Relaxed structures: MgSiO3

In MgSiO3, every Si atom was replaced by Ti, Ge or Sn. Each began in the structure of MgSiO3, and the atoms and the lattice relaxed within its symmetry.

MgGeO3 (C2/m), held on the lattice of MgSiO3, relaxed in r2SCAN (VASP):
{"group": "C2/m", "cell": {"a": 12.497, "b": 2.891, "c": 5.594, "beta": 100.51}, "sites": [["Ge", "4i", 0.0921, 0, 0.7957], ["Mg", "4i", 0.163, 0.5, 0.3197], ["O", "4i", 0.0072, 0.5, 0.7455], ["O", "4i", 0.1597, 0, 0.0867], ["O", "4i", 0.1705, 0, 0.5727]]}

MgGeO3 (C2/m), held on the lattice of MgSiO3, relaxed in PBEsol (VASP):
{"group": "C2/m", "cell": {"a": 12.525, "b": 2.902, "c": 5.607, "beta": 100.34}, "sites": [["Ge", "4i", 0.0922, 0, 0.7961], ["Mg", "4i", 0.1628, 0.5, 0.3193], ["O", "4i", 0.0072, 0.5, 0.7455], ["O", "4i", 0.16, 0, 0.0864], ["O", "4i", 0.1707, 0, 0.5725]]}
